Relaxed structures: ZrSiO4

Superlattices of ZrSiO4 and SnSiO4 were built with (001) interfaces. Each has n planes of Zr and then n of Sn, and n was varied. Each stands free: its atoms and lattice relaxed, so the two kinds of layer share one in-plane lattice. The two pure crystals are given unstrained, in the same structure.

ZrSiO4 (I41/a), relaxed in r2SCAN (VASP):
{"group": "I4_1/a", "origin": 2, "cell": {"a": 4.742, "c": 10.529}, "sites": [["O", "16f", 0.1569, 0.4913, 0.7975], ["Si", "4a", 0, 0.25, 0.125], ["Zr", "4b", 0, 0.25, 0.625]]}

ZrSiO4 (I41/a), relaxed in LDA (Quantum ESPRESSO):
{"group": "I4_1/a", "origin": 2, "cell": {"a": 4.704, "c": 10.362}, "sites": [["O", "16f", 0.1585, 0.4907, 0.7962], ["Si", "4a", 0, 0.25, 0.125], ["Zr", "4b", 0, 0.25, 0.625]]}

ZrSiO4 (I41/a), relaxed in AM05 (SIESTA):
{"group": "I4_1/a", "origin": 2, "cell": {"a": 4.739, "c": 10.467}, "sites": [["O", "16f", 0.1604, 0.4904, 0.796], ["Si", "4a", 0, 0.25, 0.125], ["Zr", "4b", 0, 0.25, 0.625]]}

ZrSnSi2O8 (I-4), 1 + 1 superlattice, relaxed in PBEsol (VASP):
{"group": "I-4", "cell": {"a": 4.711, "c": 10.6}, "sites": [["O", "8g", 0.162, 0.238, 0.8275], ["O", "8g", 0.1641, 0.7417, 0.4225], ["Si", "2b", 0, 0, 0.5], ["Si", "2d", 0, 0.5, 0.75], ["Sn", "2c", 0, 0.5, 0.25], ["Zr", "2a", 0, 0, 0]]}

ZrSnSi2O8 (I-4), 1 + 1 superlattice, relaxed in LDA (Quantum ESPRESSO):
{"group": "I-4", "cell": {"a": 4.675, "c": 10.488}, "sites": [["O", "8g", 0.1615, 0.238, 0.8277], ["O", "8g", 0.1632, 0.7418, 0.4221], ["Si", "2b", 0, 0, 0.5], ["Si", "2d", 0, 0.5, 0.75], ["Sn", "2c", 0, 0.5, 0.25], ["Zr", "2a", 0, 0, 0]]}

ZrSnSi2O8 (I-4), 1 + 1 superlattice, relaxed in AM05 (SIESTA):
{"group": "I-4", "cell": {"a": 4.724, "c": 10.628}, "sites": [["O", "8g", 0.1608, 0.239, 0.8289], ["O", "8g", 0.1659, 0.7425, 0.4224], ["Si", "2b", 0, 0, 0.5], ["Si", "2d", 0, 0.5, 0.75], ["Sn", "2c", 0, 0.5, 0.25], ["Zr", "2a", 0, 0, 0]]}

ZrSnSi2O8 (P2/c), 2 + 2 superlattice, relaxed in PBEsol (VASP):
{"group": "P2/c", "cell": {"a": 4.712, "b": 10.579, "c": 4.713, "beta": 90.02}, "sites": [["O", "4g", 0.1623, 0.2032, 0.0119], ["O", "4g", 0.2408, 0.4531, 0.9103], ["O", "4g", 0.26, 0.0477, 0.5855], ["O", "4g", 0.3359, 0.2977, 0.4914], ["Si", "2e", 0, 0.1256, 0.75], ["Si", "2f", 0.5, 0.3748, 0.75], ["Sn", "2f", 0.5, 0.1248, 0.25], ["Zr", "2e", 0, 0.376, 0.25]]}

SnSiO4 (I41/a), relaxed in r2SCAN (VASP):
{"group": "I4_1/a", "origin": 2, "cell": {"a": 4.668, "c": 10.753}, "sites": [["O", "16f", 0.1669, 0.4904, 0.7995], ["Si", "4a", 0, 0.25, 0.125], ["Sn", "4b", 0, 0.25, 0.625]]}

SnSiO4 (I41/a), relaxed in LDA (Quantum ESPRESSO):
{"group": "I4_1/a", "origin": 2, "cell": {"a": 4.648, "c": 10.568}, "sites": [["O", "16f", 0.1663, 0.4902, 0.7977], ["Si", "4a", 0, 0.25, 0.125], ["Sn", "4b", 0, 0.25, 0.625]]}

SnSiO4 (I41/a), relaxed in AM05 (SIESTA):
{"group": "I4_1/a", "origin": 2, "cell": {"a": 4.711, "c": 10.725}, "sites": [["O", "16f", 0.1664, 0.4921, 0.7967], ["Si", "4a", 0, 0.25, 0.125], ["Sn", "4b", 0, 0.25, 0.625]]}
